Relaxed structures: MgY2Cu

In MgY2Cu, a fraction x of the Cu atoms was replaced by Ni. Every composition used one cell of 12 atoms with 3 of these sites, and the atoms and the lattice relaxed.

MgY2Cu (Cmmm), relaxed in r2SCAN (our DFT code):
{"group": "Cmmm", "cell": {"a": 4.956, "b": 4.966, "c": 7.938}, "sites": [["Cu", "2c", 0, 0.5, 0.5], ["Mg", "2b", 0, 0.5, 0], ["Y", "4k", 0, 0, 0.2899]]}

MgY2Cu (Cmmm), relaxed in PBEsol (our DFT code):
{"group": "Cmmm", "cell": {"a": 4.902, "b": 4.906, "c": 7.84}, "sites": [["Cu", "2c", 0, 0.5, 0.5], ["Mg", "2b", 0, 0.5, 0], ["Y", "4k", 0, 0, 0.2898]]}

MgY2Cu (Cmmm), relaxed in vdW-DF3-opt1 (Quantum ESPRESSO):
{"group": "Cmmm", "cell": {"a": 4.898, "b": 4.903, "c": 7.804}, "sites": [["Cu", "2c", 0, 0.5, 0.5], ["Mg", "2b", 0, 0.5, 0], ["Y", "4k", 0, 0, 0.2887]]}

MgY2Cu (Cmmm), relaxed in r2SCAN+rVV10 (our DFT code):
{"group": "Cmmm", "cell": {"a": 4.938, "b": 4.948, "c": 7.91}, "sites": [["Cu", "2c", 0, 0.5, 0.5], ["Mg", "2b", 0, 0.5, 0], ["Y", "4k", 0, 0, 0.2898]]}

MgY2Cu (Cmmm), relaxed in HSE06 (our DFT code):
{"group": "Cmmm", "cell": {"a": 4.987, "b": 4.999, "c": 7.952}, "sites": [["Cu", "2c", 0, 0.5, 0.5], ["Mg", "2b", 0, 0.5, 0], ["Y", "4k", 0, 0, 0.288]]}

Mg3Y6Cu2Ni (Cmmm), relaxed in PBEsol (our DFT code):
{"group": "Cmmm", "cell": {"a": 4.874, "b": 14.613, "c": 7.844}, "sites": [["Cu", "4j", 0, 0.1725, 0.5], ["Mg", "2b", 0, 0.5, 0], ["Mg", "4i", 0, 0.1663, 0], ["Ni", "2c", 0, 0.5, 0.5], ["Y", "4k", 0, 0, 0.2958], ["Y", "8n", 0, 0.3368, 0.2918]]}

Mg3Y6Cu2Ni (Cmmm), relaxed in vdW-DF3-opt1 (Quantum ESPRESSO):
{"group": "Cmmm", "cell": {"a": 4.873, "b": 14.612, "c": 7.805}, "sites": [["Cu", "4j", 0, 0.1722, 0.5], ["Mg", "2b", 0, 0.5, 0], ["Mg", "4i", 0, 0.1663, 0], ["Ni", "2c", 0, 0.5, 0.5], ["Y", "4k", 0, 0, 0.2946], ["Y", "8n", 0, 0.3367, 0.2907]]}

Mg3Y6Cu2Ni (Cmmm), relaxed in r2SCAN+rVV10 (our DFT code):
{"group": "Cmmm", "cell": {"a": 4.903, "b": 14.7, "c": 7.945}, "sites": [["Cu", "4j", 0, 0.1714, 0.5], ["Mg", "2b", 0, 0.5, 0], ["Mg", "4i", 0, 0.1662, 0], ["Ni", "2c", 0, 0.5, 0.5], ["Y", "4k", 0, 0, 0.2959], ["Y", "8n", 0, 0.3364, 0.2923]]}

Mg3Y6Cu2Ni (Cmmm), relaxed in HSE06 (our DFT code):
{"group": "Cmmm", "cell": {"a": 4.94, "b": 14.799, "c": 8.01}, "sites": [["Cu", "4j", 0, 0.1722, 0.5], ["Mg", "2b", 0, 0.5, 0], ["Mg", "4i", 0, 0.1655, 0], ["Ni", "2c", 0, 0.5, 0.5], ["Y", "4k", 0, 0, 0.2962], ["Y", "8n", 0, 0.3369, 0.2916]]}

Mg3Y6CuNi2 (Cmmm), relaxed in PBEsol (our DFT code):
{"group": "Cmmm", "cell": {"a": 4.833, "b": 14.482, "c": 7.896}, "sites": [["Cu", "2c", 0, 0.5, 0.5], ["Mg", "2b", 0, 0.5, 0], ["Mg", "4i", 0, 0.167, 0], ["Ni", "4j", 0, 0.1617, 0.5], ["Y", "4k", 0, 0, 0.2936], ["Y", "8n", 0, 0.3306, 0.2975]]}

Mg3Y6CuNi2 (Cmmm), relaxed in HSE06 (our DFT code):
{"group": "Cmmm", "cell": {"a": 4.888, "b": 14.613, "c": 8.085}, "sites": [["Cu", "2c", 0, 0.5, 0.5], ["Mg", "2b", 0, 0.5, 0], ["Mg", "4i", 0, 0.1671, 0], ["Ni", "4j", 0, 0.1637, 0.5], ["Y", "4k", 0, 0, 0.2944], ["Y", "8n", 0, 0.3306, 0.298]]}

MgY2Ni (Cmmm), relaxed in r2SCAN (our DFT code):
{"group": "Cmmm", "cell": {"a": 4.853, "b": 4.859, "c": 7.986}, "sites": [["Mg", "2b", 0, 0.5, 0], ["Ni", "2c", 0, 0.5, 0.5], ["Y", "4k", 0, 0, 0.2982]]}

MgY2Ni (Cmmm), relaxed in PBEsol (our DFT code):
{"group": "Cmmm", "cell": {"a": 4.804, "b": 4.811, "c": 7.871}, "sites": [["Mg", "2b", 0, 0.5, 0], ["Ni", "2c", 0, 0.5, 0.5], ["Y", "4k", 0, 0, 0.298]]}

MgY2Ni (Cmmm), relaxed in vdW-DF3-opt1 (Quantum ESPRESSO):
{"group": "Cmmm", "cell": {"a": 4.807, "b": 4.815, "c": 7.829}, "sites": [["Mg", "2b", 0, 0.5, 0], ["Ni", "2c", 0, 0.5, 0.5], ["Y", "4k", 0, 0, 0.2969]]}

MgY2Ni (Cmmm), relaxed in r2SCAN+rVV10 (our DFT code):
{"group": "Cmmm", "cell": {"a": 4.838, "b": 4.845, "c": 7.943}, "sites": [["Mg", "2b", 0, 0.5, 0], ["Ni", "2c", 0, 0.5, 0.5], ["Y", "4k", 0, 0, 0.2977]]}

MgY2Ni (Cmmm), relaxed in HSE06 (our DFT code):
{"group": "Cmmm", "cell": {"a": 4.858, "b": 4.867, "c": 7.997}, "sites": [["Mg", "2b", 0, 0.5, 0], ["Ni", "2c", 0, 0.5, 0.5], ["Y", "4k", 0, 0, 0.2983]]}
